Monoclinic Zr4CB3 from first principles

This crystal was modelled from Zr4CN3 (P2/m; itself made from ZrN by substitution) by replacing N by B.

r2SCAN: meta-GGA DFT, gave the structure
PBEsol: plane-wave DFT, relaxed for itself
MACE-MPA-0: machine-learned potential, relaxed for itself

Computing times, on virtual CPUs of a shared Intel Xeon server
Method | k-points | One run
r2SCAN | 7×12×7 | 2.9 min on 1 CPU
PBEsol | 7×12×7 | 2.3 min on 1 CPU
r2SCAN+SOC | 7×12×7 | 2.6 min on 8 CPUs
HSE06 | 6×10×6 | 1.9 min on 4 CPUs
MACE-MPA-0 | n/a | under 1 s on 1 CPU
One run is the wall time to compute the 8-atom cell from scratch, at fixed geometry with those k-points, plus any analysis of its bands, orbitals and charges, which differs between methods.

A machine-learned potential finds that this structure, once disturbed, distorts and gains at least 39 meV per atom. The formation energy's elemental references include diamond-cubic C. The density of states is a broadened average over interpolated bands, and can be 20% or more from the value at the Fermi level itself.

The crystal is monoclinic (P2/m). Its primitive cell in extended XYZ format, in Å:
8
Lattice="5.2857 0 -0.0047 0 3.5284 0 -0.0041 0 6.1361" pbc="T T T"
C 2.643 0 -0.002
B 0 0 0
B -0.002 1.764 3.068
B 2.641 1.764 3.066
Zr 1.362 1.764 0.989
Zr 3.956 0 2.006
Zr 1.326 0 4.125
Zr 3.92 1.764 5.142

Property | Method and value
Formation energy (eV/atom) | r2SCAN gives −0.569, PBEsol gives −0.522, MACE-MPA-0 gives −0.473
Volume per atom (Å³) | r2SCAN gives 14.30, PBEsol gives 13.88, MACE-MPA-0 gives 14.05
Bulk modulus (GPa) | PBEsol gives 184, MACE-MPA-0 gives 154
Density of states at E_F (states/eV per atom) | r2SCAN gives 0.40, PBEsol gives 0.43
Shear modulus (GPa) | PBEsol gives 105, MACE-MPA-0 gives 86
Debye temperature from elasticity (K) | PBEsol gives 571, MACE-MPA-0 gives 517

It has no band gap in r2SCAN, and the states at the Fermi level are mainly Zr d and B p. It has none in HSE06 either.

At 0 K, PBEsol finds it unstable, with imaginary vibration at the zone centre (down to 118i cm⁻¹).